Relaxed structures: Mg2YBiO6

In Mg2YBiO6, every Mg atom was replaced by Mn, Cu or Cd. Each began in the structure of Mg2YBiO6, and the atoms and the lattice relaxed within its symmetry.

Mg2YBiO6 (R3), relaxed in vdW-DF3-opt2 (Quantum ESPRESSO):
{"group": "R3", "cell": {"a": 5.432, "c": 14.484}, "sites": [["Bi", "3a", 0, 0, 0.4893], ["Mg", "3a", 0, 0, 0.2816], ["Mg", "3a", 0, 0, 0.784], ["O", "9b", 0.009, 0.3094, 0.8842], ["O", "9b", 0.0268, 0.6346, 0.0537], ["Y", "3a", 0, 0, 0.0003]]}

Mg2YBiO6 (R3), relaxed in r2SCAN+rVV10 (our DFT code):
{"group": "R3", "cell": {"a": 5.392, "c": 14.384}, "sites": [["Bi", "3a", 0, 0, 0.5113], ["Mg", "3a", 0, 0, 0.2156], ["Mg", "3a", 0, 0, 0.7186], ["O", "9b", 0.0294, 0.3559, 0.7828], ["O", "9b", 0.0606, 0.6998, 0.2792], ["Y", "3a", 0, 0, 0.9994]]}

Mg2YBiO6 (R3), relaxed in HISS (our DFT code):
{"group": "R3", "cell": {"a": 5.365, "c": 14.407}, "sites": [["Bi", "3a", 0, 0, 0.5127], ["Mg", "3a", 0, 0, 0.2163], ["Mg", "3a", 0, 0, 0.7196], ["O", "9b", 0.002, 0.3124, 0.1159], ["O", "9b", 0.0586, 0.6942, 0.2775], ["Y", "3a", 0, 0, 0.0021]]}

Mn2YBiO6 (R3), spin-polarized, relaxed in PBEsol (our DFT code):
{"group": "R3", "cell": {"a": 5.462, "c": 13.418}, "sites": [["Bi", "3a", 0, 0, 0.4868], ["Mn", "3a", 0, 0, 0.2144], ["Mn", "3a", 0, 0, 0.7141], ["O", "9b", 0.0809, 0.7294, 0.2877], ["O", "9b", 0.1007, 0.3429, 0.7885], ["Y", "3a", 0, 0, 0.9873]]}

Mn2YBiO6 (R3), spin-polarized, relaxed in r2SCAN+rVV10 (our DFT code):
{"group": "R3", "cell": {"a": 5.483, "c": 13.413}, "sites": [["Bi", "3a", 0, 0, 0.4871], ["Mn", "3a", 0, 0, 0.2151], ["Mn", "3a", 0, 0, 0.7139], ["O", "9b", 0.0833, 0.7259, 0.288], ["O", "9b", 0.0977, 0.3382, 0.7883], ["Y", "3a", 0, 0, 0.9863]]}

Mn2YBiO6 (R3), spin-polarized, relaxed in HISS (our DFT code):
{"group": "R3", "cell": {"a": 5.493, "c": 13.622}, "sites": [["Bi", "3a", 0, 0, 0.5078], ["Mn", "3a", 0, 0, 0.2879], ["Mn", "3a", 0, 0, 0.7793], ["O", "9b", 0.042, 0.7511, 0.379], ["O", "9b", 0.0961, 0.3416, 0.8839], ["Y", "3a", 0, 0, 0.0055]]}

Cu2YBiO6 (R3), spin-polarized, relaxed in PBEsol (our DFT code):
{"group": "R3", "cell": {"a": 5.437, "c": 12.978}, "sites": [["Bi", "3a", 0, 0, 0.4828], ["Cu", "3a", 0, 0, 0.2144], ["Cu", "3a", 0, 0, 0.7142], ["O", "9b", 0.0858, 0.7354, 0.2886], ["O", "9b", 0.1027, 0.344, 0.7912], ["Y", "3a", 0, 0, 0.9803]]}

Cu2YBiO6 (R3), spin-polarized, relaxed in r2SCAN+rVV10 (our DFT code) (doubtful):
{"group": "R3", "cell": {"a": 5.432, "c": 12.96}, "sites": [["Bi", "3a", 0, 0, 0.4817], ["Cu", "3a", 0, 0, 0.214], ["Cu", "3a", 0, 0, 0.7143], ["O", "9b", 0.0878, 0.7387, 0.289], ["O", "9b", 0.1013, 0.3423, 0.792], ["Y", "3a", 0, 0, 0.978]]}

Cd2YBiO6 (R3), relaxed in vdW-DF3-opt2 (Quantum ESPRESSO):
{"group": "R3", "cell": {"a": 5.723, "c": 14.913}, "sites": [["Bi", "3a", 0, 0, 0.5134], ["Cd", "3a", 0, 0, 0.2306], ["Cd", "3a", 0, 0, 0.7337], ["O", "9b", 0.0092, 0.381, 0.776], ["O", "9b", 0.0223, 0.7225, 0.6056], ["Y", "3a", 0, 0, 0.0084]]}

Mn2YBiO6 (R3), held on the lattice of Mg2YBiO6, spin-polarized, relaxed in r2SCAN (our DFT code):
{"group": "R3", "cell": {"a": 5.406, "c": 14.452}, "sites": [["Bi", "3a", 0, 0, 0.503], ["Mn", "3a", 0, 0, 0.288], ["Mn", "3a", 0, 0, 0.7873], ["O", "9b", 0.0035, 0.4337, 0.5494], ["O", "9b", 0.0236, 0.6091, 0.0465], ["Y", "3a", 0, 0, 0.0028]]}

Mn2YBiO6 (R3), held on the lattice of Mg2YBiO6, spin-polarized, relaxed in PBEsol (our DFT code):
{"group": "R3", "cell": {"a": 5.407, "c": 14.435}, "sites": [["Bi", "3a", 0, 0, 0.5028], ["Mn", "3a", 0, 0, 0.2873], ["Mn", "3a", 0, 0, 0.7884], ["O", "9b", 0.0079, 0.4373, 0.5485], ["O", "9b", 0.0184, 0.6061, 0.0474], ["Y", "3a", 0, 0, 0.0026]]}

Mn2YBiO6 (R3), held on the lattice of Mg2YBiO6, spin-polarized, relaxed in r2SCAN+rVV10 (our DFT code):
{"group": "R3", "cell": {"a": 5.393, "c": 14.379}, "sites": [["Bi", "3a", 0, 0, 0.4957], ["Mn", "3a", 0, 0, 0.2128], ["Mn", "3a", 0, 0, 0.7119], ["O", "9b", 0.0818, 0.7257, 0.287], ["O", "9b", 0.1011, 0.3372, 0.7844], ["Y", "3a", 0, 0, 0.9963]]}

Mn2YBiO6 (R3), held on the lattice of Mg2YBiO6, spin-polarized, relaxed in HISS (our DFT code):
{"group": "R3", "cell": {"a": 5.365, "c": 14.41}, "sites": [["Bi", "3a", 0, 0, 0.5022], ["Mn", "3a", 0, 0, 0.2897], ["Mn", "3a", 0, 0, 0.7821], ["O", "9b", 0.0372, 0.6216, 0.045], ["O", "9b", 0.0971, 0.3411, 0.8867], ["Y", "3a", 0, 0, 0.9996]]}
